Crystal record: Zn4SiGe3O12 (R3)

Zn4SiGe3O12 was derived from ZnGeO3 (R3c) by replacing 25% of the Ge by Si in an ordered pattern.

Our DFT code relaxed the cell in HSE06, with our DFT code's soft PAW datasets, plane waves to 420 eV, Gaussian smearing of 0.02 eV. A copy was also relaxed with r2SCAN (our DFT code) and the machine-learned potential MACE-MPA-0.

Computing times, on virtual CPUs of a shared AMD EPYC server
Method | k-points | One run
HSE06 (our DFT code) | 5×5×5 | 86 s on 4 CPUs
r2SCAN (our DFT code) | 5×5×5 | 86 s on 1 CPU
SCAN+rVV10 (VASP) | 5×5×5 | not given
LC-ωPBE (VASP) | 3×3×3 | not given
MACE-MPA-0 | n/a | under 1 s on 1 CPU
One run is the wall time to compute the 20-atom cell from scratch, at fixed geometry with those k-points, plus any analysis of its bands, orbitals and charges, which differs between methods.

Property | HSE06 | r2SCAN | MACE-MPA-0
Band gap (eV) | 4.14 | 2.87 | n/a
Formation energy (eV/atom) | −1.706 | −1.828 | −1.755
Volume per atom (Å³) | 9.19 | 9.20 | 9.65
Bulk modulus (GPa) | n/a | n/a | 193

In HSE06 the gap is direct in this ordered cell. LC-ωPBE typically makes a semiconductor's gap 4.5 eV too wide. The hybrid LC-ωPBE in the program VASP disagrees on the band gap, giving 9.85 eV.

At 0 K, PBEsol in our DFT code finds no imaginary vibration at the zone centre. Its HSE06 energy of mixing from ZnGeO3 and ZnSiO3 in the R3c structure is +6 meV/atom.

data_Zn4SiGe3O12
_symmetry_space_group_name_H-M 'R3'
_symmetry_Int_Tables_number 146
_cell_length_a 4.968
_cell_length_b 4.968
_cell_length_c 25.788
_cell_angle_alpha 90
_cell_angle_beta 90
_cell_angle_gamma 120
loop_
_atom_site_label
_atom_site_fract_x
_atom_site_fract_y
_atom_site_fract_z
O1 0.3229 0.2767 0.1841
O2 0.0029 0.611 0.0197
O3 0.39 0.0108 0.269
O4 0.0656 0.3517 0.0995
Zn1 0 0 0.0027
Zn2 0 0 0.5
Zn3 0 0 0.2511
Zn4 0 0 0.7509
Si1 0 0 0.3887
Ge1 0 0 0.8888
Ge2 0 0 0.1369
Ge3 0 0 0.64